Relaxed structures: Ta3Co5

Hydrostatic pressure was applied to Ta3Co5. The atoms and the lattice relaxed at each pressure.

Ta3Co5 (Cmmm), relaxed in SG4 (VASP):
{"group": "Cmmm", "cell": {"a": 6.844, "b": 7.745, "c": 3.854}, "sites": [["Co", "2b", 0, 0.5, 0], ["Co", "4e", 0.25, 0.25, 0], ["Co", "4h", 0.2254, 0, 0.5], ["Ta", "2a", 0, 0, 0], ["Ta", "4j", 0, 0.2895, 0.5]]}

Ta3Co5 (Cmmm), at 4 GPa, relaxed in r2SCAN (VASP):
{"group": "Cmmm", "cell": {"a": 6.812, "b": 7.751, "c": 3.853}, "sites": [["Co", "2b", 0, 0.5, 0], ["Co", "4e", 0.25, 0.25, 0], ["Co", "4h", 0.2237, 0, 0.5], ["Ta", "2a", 0, 0, 0], ["Ta", "4j", 0, 0.2908, 0.5]]}

Ta3Co5 (Cmmm), at 4 GPa, relaxed in PBEsol (VASP):
{"group": "Cmmm", "cell": {"a": 6.829, "b": 7.692, "c": 3.817}, "sites": [["Co", "2b", 0, 0.5, 0], ["Co", "4e", 0.25, 0.25, 0], ["Co", "4h", 0.2268, 0, 0.5], ["Ta", "2a", 0, 0, 0], ["Ta", "4j", 0, 0.2889, 0.5]]}

Ta3Co5 (Cmmm), at 4 GPa, relaxed in SG4 (VASP):
{"group": "Cmmm", "cell": {"a": 6.826, "b": 7.7, "c": 3.827}, "sites": [["Co", "2b", 0, 0.5, 0], ["Co", "4e", 0.25, 0.25, 0], ["Co", "4h", 0.2264, 0, 0.5], ["Ta", "2a", 0, 0, 0], ["Ta", "4j", 0, 0.2889, 0.5]]}

Ta3Co5 (Cmmm), at 8 GPa, relaxed in r2SCAN (VASP):
{"group": "Cmmm", "cell": {"a": 6.794, "b": 7.709, "c": 3.828}, "sites": [["Co", "2b", 0, 0.5, 0], ["Co", "4e", 0.25, 0.25, 0], ["Co", "4h", 0.2246, 0, 0.5], ["Ta", "2a", 0, 0, 0], ["Ta", "4j", 0, 0.2902, 0.5]]}

Ta3Co5 (Cmmm), at 8 GPa, relaxed in PBEsol (VASP):
{"group": "Cmmm", "cell": {"a": 6.811, "b": 7.651, "c": 3.793}, "sites": [["Co", "2b", 0, 0.5, 0], ["Co", "4e", 0.25, 0.25, 0], ["Co", "4h", 0.2277, 0, 0.5], ["Ta", "2a", 0, 0, 0], ["Ta", "4j", 0, 0.2883, 0.5]]}

Ta3Co5 (Cmmm), at 8 GPa, relaxed in SG4 (VASP):
{"group": "Cmmm", "cell": {"a": 6.809, "b": 7.659, "c": 3.801}, "sites": [["Co", "2b", 0, 0.5, 0], ["Co", "4e", 0.25, 0.25, 0], ["Co", "4h", 0.2273, 0, 0.5], ["Ta", "2a", 0, 0, 0], ["Ta", "4j", 0, 0.2883, 0.5]]}

Ta3Co5 (Cmmm), at 16 GPa, relaxed in r2SCAN (VASP):
{"group": "Cmmm", "cell": {"a": 6.769, "b": 7.631, "c": 3.778}, "sites": [["Co", "2b", 0, 0.5, 0], ["Co", "4e", 0.25, 0.25, 0], ["Co", "4h", 0.2267, 0, 0.5], ["Ta", "2a", 0, 0, 0], ["Ta", "4j", 0, 0.289, 0.5]]}

Ta3Co5 (Cmmm), at 16 GPa, relaxed in PBEsol (VASP):
{"group": "Cmmm", "cell": {"a": 6.778, "b": 7.575, "c": 3.749}, "sites": [["Co", "2b", 0, 0.5, 0], ["Co", "4e", 0.25, 0.25, 0], ["Co", "4h", 0.2292, 0, 0.5], ["Ta", "2a", 0, 0, 0], ["Ta", "4j", 0, 0.2872, 0.5]]}

Ta3Co5 (Cmmm), at 16 GPa, relaxed in SG4 (VASP):
{"group": "Cmmm", "cell": {"a": 6.777, "b": 7.583, "c": 3.756}, "sites": [["Co", "2b", 0, 0.5, 0], ["Co", "4e", 0.25, 0.25, 0], ["Co", "4h", 0.2289, 0, 0.5], ["Ta", "2a", 0, 0, 0], ["Ta", "4j", 0, 0.2872, 0.5]]}
